Relaxed structures: Mo5W3

In Mo5W3, every Mo atom was replaced by Ti, Fe or Ta. Each began in the structure of Mo5W3, and the atoms and the lattice relaxed within its symmetry.

Mo5W3 (Im-3m), relaxed in PBE (Quantum ESPRESSO):
{"group": "Im-3m", "cell": {"a": 6.334}, "sites": [["Mo", "2a", 0, 0, 0], ["Mo", "8c", 0.25, 0.25, 0.25], ["W", "6b", 0, 0, 0.5]]}

Fe5W3 (Im-3m), held on the lattice of Mo5W3, spin-polarized, relaxed in PBE (Quantum ESPRESSO):
{"group": "Im-3m", "cell": {"a": 6.334}, "sites": [["Fe", "2a", 0, 0, 0], ["Fe", "8c", 0.25, 0.25, 0.25], ["W", "6b", 0, 0, 0.5]]}
